RuNi4 (Immm)

The starting structure is a calculated one from the Alexandria database (agm003298391).

We optimised the atoms and lattice with plane-wave r2SCAN in VASP, keeping the symmetry. For comparison we relaxed it with PBEsol (VASP), the machine-learned potential PET-OMat-S and vdW-DF2 (VASP).

Computing times, on virtual CPUs of a shared Intel Xeon server
Method | k-points | One run
r2SCAN (VASP) | 15×15×15 | not given
PBEsol (VASP) | 15×15×15 | not given
vdW-DF2 (VASP) | 15×15×15 | not given
PET-OMat-S | n/a | under 1 s on 1 CPU
PBEsol+DMFT (w2dynamics) | 14×14×14 | 12 min on 16 CPUs
One run is the wall time to compute the 5-atom cell from scratch, at fixed geometry with those k-points, plus any analysis of its bands, orbitals and charges, which differs between methods. DMFT's k-points and times are for primitive cells, which can have fewer atoms, and one run covers its bands and all the iterations of its loop.

The properties listed below are for a state with no moment on Ni. vdW-DF2 is the second nonlocal van der Waals functional, made for molecules. The density of states is a broadened average over interpolated bands, and can be 20% or more from the value at the Fermi level itself. A review of the runs doubts the density of states, as the average over energy may be far from the value at the Fermi level itself, and can even change the other way.

The crystal is orthorhombic, Immm (No. 71), with a = 2.523 Å, b = 3.542 Å, c = 12.432 Å. Its sites are Ni 4i (0, 0, 0.2009), 4i (0, 0, 0.3977); Ru 2a (0, 0, 0).

Method | Formation energy (eV/atom) | Volume per atom (Å³) | Bulk modulus (GPa) | Density of states at E_F (states/eV per atom)
r2SCAN | 0.121 | 11.11 | n/a | 1.46
PBEsol | 0.072 | 10.98 | n/a | 1.56
PET-OMat-S | 0.073 | 11.41 | 214 | n/a
vdW-DF2 | 0.063 | 12.39 | n/a | 1.87

It has no band gap in r2SCAN, and the states at the Fermi level are mainly Ni d. Dynamical mean-field theory (PBEsol+DMFT in w2dynamics; U = 8.5 eV and J = 0.93 eV on Ni d; U = 4.7 eV and J = 0.62 eV on Ru d) describes the paramagnet at 600 K. Such results depend on U and J. The paramagnet is a Fermi liquid. It has a mass enhancement of 1.8 and no large unscreened d moment.

A sample of this composition has been made, with a cell that fits Fm-3m (quoted by Kornilov et al., 1964).

At 0 K, PET-OMat-S finds no imaginary vibration in a supercell of 80 atoms. In r2SCAN it is unstable against its elements.